Trigonal VSi5C6 from first principles

VSi5C6 was modelled from NbSi5C6 (P3m1; itself made from SiC by substitution) by replacing Nb by V.

How was it computed?
Quantum ESPRESSO relaxed the cell in PBE, with GBRV 1.5 ultrasoft PBE pseudopotentials, cutoffs of 50 Ry for the orbitals and 400 Ry for the density, and Gaussian smearing of 0.1 eV. That geometry also served for r2SCAN (GPAW). A copy was also relaxed with the machine-learned potential PET-OMat-S.

Computing times, on virtual CPUs of a shared server
Method | k-points | One run
PBE (Quantum ESPRESSO) | 12×12×2 | 2.7 min on 8 CPUs
r2SCAN (GPAW) | 12×12×2 | not given
PET-OMat-S | n/a | under 1 s on 1 CPU
One run is the wall time to compute the 12-atom cell from scratch, at fixed geometry with those k-points, plus any analysis of its bands, orbitals and charges, which differs between methods.

The formation energy's elemental references include diamond-cubic C. The spins were started parallel, and another order may lie lower.

Where are the atoms?
The crystal is trigonal (P3m1). Its primitive cell in POSCAR format:
VSi5C6
1.0
1.5493 -2.6834 0
-3.0986 0 0
0 0 -15.4343
C Si V
6 5 1
Direct
0 0 0.1296
0 0 0.6211
0.3333 0.6667 0.293
0.6667 0.3333 0.7848
0.6667 0.3333 0.4568
0.3333 0.6667 0.9661
0.3333 0.6667 0.1695
0.6667 0.3333 0.6617
0.6667 0.3333 0.3333
0 0 0.4974
0 0 0.0051
0.3333 0.6667 0.8353

What does the calculation predict?
Method | Formation energy (eV/atom) | Spin moment per atom (μB) | Volume per atom (Å³) | Bulk modulus (GPa)
PBE | −0.154 | 0.07 | 10.69 | n/a
PET-OMat-S | −0.147 | n/a | 10.68 | 205
r2SCAN | n/a | 0.08 | n/a | n/a

It has no band gap in PBE, and the states at the Fermi level are mainly V d.

What is known of its stability?
At 0 K, PET-OMat-S finds no imaginary vibration in a supercell of 48 atoms.